Ta2Nb2MoC5 (R-3m)

The starting structure is that of TaC (Fm-3m), with 2/5 of the Ta replaced by Nb and 1/5 of the Ta replaced by Mo in one ordered arrangement.

The geometry is from PBE (VASP, 520 eV cutoff) under symmetry constraints. Values from the machine-learned potential PET-MAD-S 1.6 follow a separate relaxation.

Computing times, on virtual CPUs of a shared server
Method | k-points | One run
PBE (VASP) | 12×12×12 | 3.2 min on 4 CPUs
r2SCAN (VASP) | 12×12×12 | 3.7 min on 8 CPUs
PET-MAD-S 1.6 | n/a | under 1 s on 1 CPU
One run is the wall time to compute the 10-atom cell from scratch, at fixed geometry with those k-points, plus any analysis of its bands, orbitals and charges, which differs between methods.

A machine-learned potential finds that this structure, once disturbed, distorts and gains at least 6 meV per atom. The density of states is a broadened average over interpolated bands, and can be 20% or more from the value at the Fermi level itself. The formation energy's elemental references include diamond-cubic C.

Property | PBE | PET-MAD-S 1.6
Formation energy (eV/atom) | −0.486 | −0.555
Volume per atom (Å³) | 11.07 | 11.05
Bulk modulus (GPa) | n/a | 261
Density of states at E_F (states/eV per atom) | 0.40 | n/a

It has no band gap in PBE, and the states at the Fermi level are mainly Nb d, Mo d and Ta d.

At 0 K, PET-MAD-S 1.6 finds it unstable, with imaginary vibration in a supercell of 40 atoms (down to 183i cm⁻¹).

The crystal is trigonal (R-3m). Its primitive cell in POSCAR format:
Ta2Nb2MoC5
1.0
-1.5758 -2.7294 0
1.5758 -2.7294 0
0 1.8196 12.8719
C Nb Mo Ta
5 2 1 2
Direct
0.5996 0.5996 0.7987
0 0 0
0.4004 0.4004 0.2013
0.8011 0.8011 0.4033
0.1989 0.1989 0.5967
0.8992 0.8992 0.6976
0.1008 0.1008 0.3024
0.5 0.5 0.5
0.2995 0.2995 0.8986
0.7005 0.7005 0.1014